Relaxed structures: Ti2ReB2

The amount of F in Ti2ReB2 was varied, by putting it in place of one B atom in cells of 20 and 10 atoms. In each cell the atoms and the lattice relaxed.

Ti2ReB2 (P4/mbm), relaxed in r2SCAN (VASP):
{"group": "P4/mbm", "cell": {"a": 5.932, "c": 3.173}, "sites": [["B", "4g", 0.1081, 0.6081, 0], ["Re", "2a", 0, 0, 0], ["Ti", "4h", 0.1806, 0.3194, 0.5]]}

F substituting for B in Ti2ReB2 (P4/mbm), 12.5% F, relaxed in r2SCAN (VASP):
{"group": "Imm2", "cell": {"a": 6.371, "b": 8.402, "c": 8.508}, "sites": [["B", "2a", 0, 0, 0.6346], ["B", "2a", 0, 0, 0.8546], ["B", "2b", 0, 0.5, 0.1169], ["B", "4d", 0, 0.1115, 0.25], ["B", "4d", 0, 0.391, 0.7493], ["F", "2b", 0, 0.5, 0.4261], ["Re", "4d", 0, 0.2441, 0.5043], ["Re", "4d", 0, 0.2484, 0.9949], ["Ti", "4c", 0.2386, 0, 0.0792], ["Ti", "4c", 0.2489, 0, 0.4239], ["Ti", "8e", 0.2482, 0.1818, 0.7412]]}

F substituting for B in Ti2ReB2 (P4/mbm), 12.5% F, relaxed in PBEsol (Quantum ESPRESSO):
{"group": "Imm2", "cell": {"a": 6.323, "b": 8.355, "c": 8.435}, "sites": [["B", "2a", 0, 0, 0.6343], ["B", "2a", 0, 0, 0.8561], ["B", "2b", 0, 0.5, 0.1158], ["B", "4d", 0, 0.1119, 0.2498], ["B", "4d", 0, 0.3902, 0.7493], ["F", "2b", 0, 0.5, 0.4216], ["Re", "4d", 0, 0.2443, 0.5042], ["Re", "4d", 0, 0.249, 0.9958], ["Ti", "4c", 0.2401, 0, 0.0785], ["Ti", "4c", 0.2485, 0, 0.4238], ["Ti", "8e", 0.2481, 0.1814, 0.7424]]}

F substituting for B in Ti2ReB2 (P4/mbm), 25% F, relaxed in r2SCAN (VASP):
10
Lattice="-0.0412 -0.0412 3.1956 6.0273 0.162 -0.0806 0.162 6.0273 -0.0806" pbc="T T T"
B 3.82 5.449 -0.055
Re 5.978 0.172 -0.026
B 2.327 0.754 0.026
Re 3.076 3.074 -0.026
B 5.238 2.333 0.087
Ti 2.195 5.156 1.51
Ti 4.03 1.125 1.621
Ti 4.918 4.105 1.584
Ti 0.983 1.852 1.665
F 0.956 3.917 2.492

F substituting for B in Ti2ReB2 (P4/mbm), 25% F, relaxed in PBEsol (Quantum ESPRESSO):
10
Lattice="-0.0372 -0.0372 3.1671 5.9867 0.1478 -0.0728 0.1478 5.9867 -0.0728" pbc="T T T"
Re 5.937 0.16 -0.02
B 2.308 0.748 0.029
Re 3.052 3.046 -0.02
B 3.787 5.403 -0.044
B 5.193 2.301 0.08
Ti 2.162 5.109 1.506
Ti 3.999 1.108 1.61
Ti 4.887 4.078 1.578
Ti 0.983 1.848 1.651
F 0.941 3.888 2.501
